Relaxed structures: Mo2CrMn3

In Mo2CrMn3, every Mo atom was replaced by V, W or Re. Each began in the structure of Mo2CrMn3, and the atoms and the lattice relaxed within its symmetry.

Mo2CrMn3 (R-3m), relaxed in PBEsol (VASP):
{"group": "R-3m", "cell": {"a": 4.716, "c": 11.355}, "sites": [["Cr", "3a", 0, 0, 0], ["Mn", "9d", 0, 0.5, 0.5], ["Mo", "6c", 0, 0, 0.3738]]}

Mo2CrMn3 (R-3m), relaxed in HSE06 (our DFT code):
{"group": "R-3m", "cell": {"a": 4.704, "c": 11.344}, "sites": [["Cr", "3a", 0, 0, 0], ["Mn", "9d", 0, 0.5, 0.5], ["Mo", "6c", 0, 0, 0.3739]]}

Mo2CrMn3 (R-3m), relaxed in HSE12s (our DFT code):
{"group": "R-3m", "cell": {"a": 4.71, "c": 11.276}, "sites": [["Cr", "3a", 0, 0, 0], ["Mn", "9d", 0, 0.5, 0.5], ["Mo", "6c", 0, 0, 0.375]]}

V2CrMn3 (R-3m), relaxed in r2SCAN (our DFT code):
{"group": "R-3m", "cell": {"a": 4.671, "c": 11.179}, "sites": [["Cr", "3a", 0, 0, 0], ["Mn", "9d", 0, 0.5, 0.5], ["V", "6c", 0, 0, 0.3752]]}

V2CrMn3 (R-3m), relaxed in HSE06 (our DFT code):
{"group": "R-3m", "cell": {"a": 4.662, "c": 10.974}, "sites": [["Cr", "3a", 0, 0, 0], ["Mn", "9d", 0, 0.5, 0.5], ["V", "6c", 0, 0, 0.3752]]}

V2CrMn3 (R-3m), relaxed in HSE12s (our DFT code):
{"group": "R-3m", "cell": {"a": 4.669, "c": 10.866}, "sites": [["Cr", "3a", 0, 0, 0], ["Mn", "9d", 0, 0.5, 0.5], ["V", "6c", 0, 0, 0.3769]]}

W2CrMn3 (R-3m), spin-polarized, relaxed in r2SCAN (our DFT code) (doubtful):
{"group": "R-3m", "cell": {"a": 4.866, "c": 11.431}, "sites": [["Cr", "3a", 0, 0, 0], ["Mn", "9d", 0, 0.5, 0.5], ["W", "6c", 0, 0, 0.3761]]}

Re2CrMn3 (R-3m), relaxed in r2SCAN (our DFT code):
{"group": "R-3m", "cell": {"a": 4.668, "c": 11.291}, "sites": [["Cr", "3a", 0, 0, 0], ["Mn", "9d", 0, 0.5, 0.5], ["Re", "6c", 0, 0, 0.3754]]}

Re2CrMn3 (R-3m), relaxed in HSE06 (our DFT code):
{"group": "R-3m", "cell": {"a": 4.646, "c": 11.193}, "sites": [["Cr", "3a", 0, 0, 0], ["Mn", "9d", 0, 0.5, 0.5], ["Re", "6c", 0, 0, 0.3744]]}

Re2CrMn3 (R-3m), relaxed in HSE12s (our DFT code):
{"group": "R-3m", "cell": {"a": 4.655, "c": 11.085}, "sites": [["Cr", "3a", 0, 0, 0], ["Mn", "9d", 0, 0.5, 0.5], ["Re", "6c", 0, 0, 0.3689]]}

V2CrMn3 (R-3m), held on the lattice of Mo2CrMn3, relaxed in PBEsol (VASP):
{"group": "R-3m", "cell": {"a": 4.716, "c": 11.354}, "sites": [["Cr", "3a", 0, 0, 0], ["Mn", "9d", 0, 0.5, 0.5], ["V", "6c", 0, 0, 0.3751]]}

V2CrMn3 (R-3m), held on the lattice of Mo2CrMn3, relaxed in r2SCAN (our DFT code):
{"group": "R-3m", "cell": {"a": 4.739, "c": 11.403}, "sites": [["Cr", "3a", 0, 0, 0], ["Mn", "9d", 0, 0.5, 0.5], ["V", "6c", 0, 0, 0.3749]]}

V2CrMn3 (R-3m), held on the lattice of Mo2CrMn3, relaxed in HSE06 (our DFT code):
{"group": "R-3m", "cell": {"a": 4.704, "c": 11.341}, "sites": [["Cr", "3a", 0, 0, 0], ["Mn", "9d", 0, 0.5, 0.5], ["V", "6c", 0, 0, 0.3748]]}

V2CrMn3 (R-3m), held on the lattice of Mo2CrMn3, relaxed in HSE12s (our DFT code):
{"group": "R-3m", "cell": {"a": 4.703, "c": 11.298}, "sites": [["Cr", "3a", 0, 0, 0], ["Mn", "9d", 0, 0.5, 0.5], ["V", "6c", 0, 0, 0.3774]]}
